Relaxed structures: In2Ga5P7

In In2Ga5P7, one In atom in 4 (site 2 of 2) was replaced by Cd, Sn or Hf. All runs used one cell of 28 atoms, in which the atoms and the lattice relaxed.

In2Ga5P7 (Cm), relaxed in r2SCAN+rVV10:
{"group": "Cm", "cell": {"a": 13.042, "b": 3.926, "c": 11.822, "beta": 95.86}, "sites": [["Ga", "2a", 0.0013, 0, 0.9945], ["Ga", "2a", 0.0686, 0.5, 0.2811], ["Ga", "2a", 0.2146, 0.5, 0.8573], ["Ga", "2a", 0.3599, 0.5, 0.4334], ["Ga", "2a", 0.427, 0, 0.7201], ["In", "2a", 0.1413, 0, 0.5693], ["In", "2a", 0.2866, 0, 0.146], ["P", "2a", 0.0387, 0.5, 0.892], ["P", "2a", 0.0965, 0, 0.1755], ["P", "2a", 0.1819, 0.5, 0.449], ["P", "2a", 0.2527, 0, 0.7576], ["P", "2a", 0.3261, 0.5, 0.0257], ["P", "2a", 0.3996, 0, 0.334], ["P", "2a", 0.455, 0.5, 0.6143]]}

Cd substituting for In (site 2 of 2) in In2Ga5P7 (Cm), 1 in 4, relaxed in r2SCAN:
28
Lattice="6.5442 1.9488 -0.0284 0 7.7954 0.0007 -1.2413 -3.8967 11.8774" pbc="T T T"
P 4.241 1.931 0.263
P 4.249 5.861 0.27
In 3.562 3.895 1.724
Cd 3.544 7.797 1.771
P 1.034 -0.002 2.079
P 1.042 3.9 2.079
Ga 0.536 1.934 3.323
Ga 0.52 5.863 3.334
P 4.807 3.903 3.947
P 4.81 7.79 3.958
Ga 4.177 1.935 5.126
Ga 4.176 5.861 5.136
P 1.822 1.953 5.311
P 1.824 5.846 5.315
In 1.138 0.002 6.743
In 1.142 3.901 6.754
P 5.197 1.957 7.272
P 5.199 5.841 7.279
Ga 4.703 0.003 8.529
Ga 4.704 3.897 8.545
P 2.375 0.003 8.96
P 2.375 3.896 8.977
Ga 1.755 -1.942 10.165
Ga 1.755 1.944 10.175
P -0.585 -1.952 10.585
P -0.589 1.951 10.6
Ga -1.218 -0.006 11.812
Ga -1.22 3.904 11.831

Cd substituting for In (site 2 of 2) in In2Ga5P7 (Cm), 1 in 4, relaxed in PBEsol (doubtful: it relaxed to a cell whose proportions differ from the given one's by over 8%):
28
Lattice="6.5207 1.9419 -0.0284 0 7.7676 0.0008 -1.2371 -3.8826 11.8353" pbc="T T T"
P 4.223 1.915 0.271
P 4.23 5.849 0.278
In 3.551 3.88 1.716
Cd 3.533 7.769 1.763
P 1.044 -0.003 2.068
P 1.041 3.887 2.071
Ga 0.534 1.926 3.308
Ga 0.518 5.843 3.319
P 4.789 3.889 3.931
P 4.786 7.763 3.932
Ga 4.162 1.928 5.107
Ga 4.161 5.841 5.117
P 1.814 1.947 5.292
P 1.815 5.825 5.296
In 1.134 0.002 6.721
In 1.137 3.887 6.732
P 5.18 1.95 7.245
P 5.181 5.82 7.252
Ga 4.688 0.003 8.499
Ga 4.688 3.884 8.516
P 2.366 0.003 8.928
P 2.366 3.882 8.944
Ga 1.748 -1.935 10.132
Ga 1.747 1.937 10.141
P -0.585 -1.945 10.548
P -0.588 1.945 10.564
Ga -1.216 -0.006 11.771
Ga -1.217 3.891 11.79

Cd substituting for In (site 2 of 2) in In2Ga5P7 (Cm), 1 in 4, relaxed in r2SCAN+rVV10:
28
Lattice="6.5239 1.9421 -0.0292 0.0001 7.7679 0.0007 -1.2391 -3.8829 11.8436" pbc="T T T"
P 4.228 1.922 0.263
P 4.236 5.842 0.27
In 3.552 3.881 1.721
Cd 3.534 7.769 1.768
P 1.032 -0.002 2.07
P 1.038 3.886 2.072
Ga 0.534 1.927 3.311
Ga 0.519 5.842 3.321
P 4.793 3.889 3.937
P 4.795 7.763 3.947
Ga 4.164 1.929 5.112
Ga 4.163 5.84 5.123
P 1.816 1.947 5.292
P 1.818 5.825 5.296
In 1.133 0.002 6.723
In 1.137 3.887 6.734
P 5.179 1.951 7.252
P 5.181 5.82 7.259
Ga 4.688 0.003 8.505
Ga 4.688 3.884 8.522
P 2.366 0.003 8.933
P 2.366 3.882 8.95
Ga 1.747 -1.935 10.136
Ga 1.747 1.937 10.146
P -0.584 -1.945 10.554
P -0.588 1.944 10.57
Ga -1.216 -0.006 11.778
Ga -1.218 3.891 11.796

Sn substituting for In (site 2 of 2) in In2Ga5P7 (Cm), 1 in 4, relaxed in r2SCAN:
28
Lattice="6.5539 1.9755 0.0062 0.0054 7.884 -0.0053 -1.1804 -3.9507 11.8413" pbc="T T T"
P 4.242 1.996 0.283
P 4.24 5.916 0.298
Sn 3.592 7.906 1.744
In 3.583 3.949 1.759
P 1.018 -0.01 2.071
P 1.058 3.932 2.071
Ga 0.581 1.974 3.338
Ga 0.596 5.892 3.332
P 4.857 3.937 3.958
P 4.882 7.88 3.995
Ga 4.218 5.896 5.15
Ga 4.214 1.981 5.15
P 1.863 1.965 5.314
P 1.866 5.91 5.315
In 1.183 -0.003 6.744
In 1.183 3.939 6.737
P 5.241 1.966 7.279
P 5.244 5.91 7.281
Ga 4.737 -0.002 8.53
Ga 4.749 3.937 8.525
P 2.411 -0.002 8.977
P 2.42 3.938 8.963
Ga 1.784 -1.98 10.129
Ga 1.795 1.977 10.135
P -0.559 -1.976 10.559
P -0.547 1.959 10.553
Ga -1.145 3.928 11.742
Ga -1.143 -0.001 11.77

Sn substituting for In (site 2 of 2) in In2Ga5P7 (Cm), 1 in 4, relaxed in PBEsol (doubtful: it relaxed to a cell whose proportions differ from the given one's by over 8%):
28
Lattice="6.5305 1.9741 0.0044 0.0076 7.8709 -0.0108 -1.1779 -3.9528 11.7994" pbc="T T T"
P 4.23 1.993 0.291
P 4.224 5.895 0.294
Sn 3.588 7.886 1.721
In 3.567 3.942 1.76
P 1.034 -0.007 2.067
P 1.054 3.924 2.06
Ga 0.586 1.973 3.326
Ga 0.597 5.883 3.309
P 4.843 3.925 3.942
P 4.852 7.866 3.957
Ga 4.197 1.977 5.128
Ga 4.198 5.882 5.119
P 1.854 1.959 5.302
P 1.852 5.898 5.295
In 1.179 -0.004 6.724
In 1.175 3.931 6.711
P 5.223 5.897 7.246
P 5.224 1.956 7.251
Ga 4.723 -0.006 8.496
Ga 4.73 3.927 8.483
P 2.405 -0.009 8.947
P 2.409 3.926 8.926
Ga 1.776 -1.982 10.096
Ga 1.784 1.968 10.092
P -0.559 -1.978 10.523
P -0.549 1.948 10.508
Ga -1.139 -0.007 11.723
Ga -1.129 3.915 11.696

Sn substituting for In (site 2 of 2) in In2Ga5P7 (Cm), 1 in 4, relaxed in r2SCAN+rVV10:
28
Lattice="6.5466 1.9653 0.0122 0.0052 7.8441 -0.0097 -1.1663 -3.9373 11.778" pbc="T T T"
P 4.231 1.985 0.275
P 4.236 5.905 0.307
In 3.583 3.933 1.748
Sn 3.576 7.881 1.76
P 0.996 -0.019 2.048
P 1.065 3.907 2.056
Ga 0.58 1.956 3.312
Ga 0.607 5.857 3.311
P 4.858 3.912 3.938
P 4.907 7.831 3.99
Ga 4.216 1.963 5.124
Ga 4.228 5.861 5.129
P 1.87 1.948 5.275
P 1.884 5.879 5.282
In 1.185 -0.005 6.71
In 1.191 3.914 6.694
P 5.241 1.949 7.243
P 5.254 5.874 7.248
Ga 4.737 -0.008 8.491
Ga 4.754 3.912 8.485
P 2.417 -0.004 8.932
P 2.429 3.914 8.909
Ga 1.783 -1.977 10.075
Ga 1.806 1.968 10.087
P -0.553 -1.974 10.501
P -0.531 1.942 10.492
Ga -1.134 -0.004 11.707
Ga -1.148 3.897 11.668

Hf substituting for In (site 2 of 2) in In2Ga5P7 (Cm), 1 in 4, spin-polarized, relaxed in PBEsol (doubtful: it relaxed to a cell whose proportions differ from the given one's by over 8%):
28
Lattice="6.5224 1.9673 -0.0035 0.0047 7.8536 0 -1.1944 -3.9275 11.7469" pbc="T T T"
P 4.2 1.855 0.318
P 4.23 5.979 0.314
In 3.588 3.922 1.668
Hf 3.543 7.84 1.795
P 1.047 0.006 2.046
P 1.071 3.926 2.053
Ga 0.57 1.981 3.298
Ga 0.581 5.883 3.286
P 4.818 3.93 3.901
P 4.83 7.857 3.95
Ga 4.186 1.988 5.093
Ga 4.178 5.871 5.091
P 1.841 1.962 5.278
P 1.838 5.894 5.279
In 1.164 0.004 6.694
In 1.158 3.927 6.68
P 5.206 1.973 7.218
P 5.202 5.894 7.216
Ga 4.706 0.007 8.454
Ga 4.714 3.933 8.455
P 2.39 0.005 8.914
P 2.395 3.931 8.886
Ga 1.766 -1.971 10.058
Ga 1.774 1.98 10.057
P -0.57 -1.963 10.478
P -0.557 1.962 10.472
Ga -1.152 0.004 11.673
Ga -1.177 3.921 11.659

Hf substituting for In (site 2 of 2) in In2Ga5P7 (Cm), 1 in 4, spin-polarized, relaxed in r2SCAN+rVV10:
28
Lattice="6.5252 1.9599 -0.0215 0.0052 7.8224 0.001 -1.228 -3.9105 11.8114" pbc="T T T"
P 4.218 1.897 0.298
P 4.234 5.918 0.292
In 3.566 3.91 1.709
Hf 3.558 7.816 1.75
P 1.055 0.004 2.059
P 1.049 3.909 2.066
Ga 0.55 1.963 3.32
Ga 0.548 5.865 3.308
P 4.808 3.917 3.93
P 4.8 7.826 3.946
Ga 4.168 1.971 5.119
Ga 4.159 5.86 5.119
P 1.824 1.962 5.299
P 1.816 5.865 5.295
In 1.143 0.003 6.715
In 1.136 3.913 6.718
P 5.188 1.966 7.244
P 5.181 5.868 7.245
Ga 4.691 0.008 8.485
Ga 4.692 3.915 8.494
P 2.373 0.006 8.931
P 2.373 3.914 8.928
Ga 1.753 -1.952 10.1
Ga 1.749 1.96 10.102
P -0.58 -1.953 10.525
P -0.581 1.955 10.532
Ga -1.183 -0.004 11.738
Ga -1.191 3.916 11.731
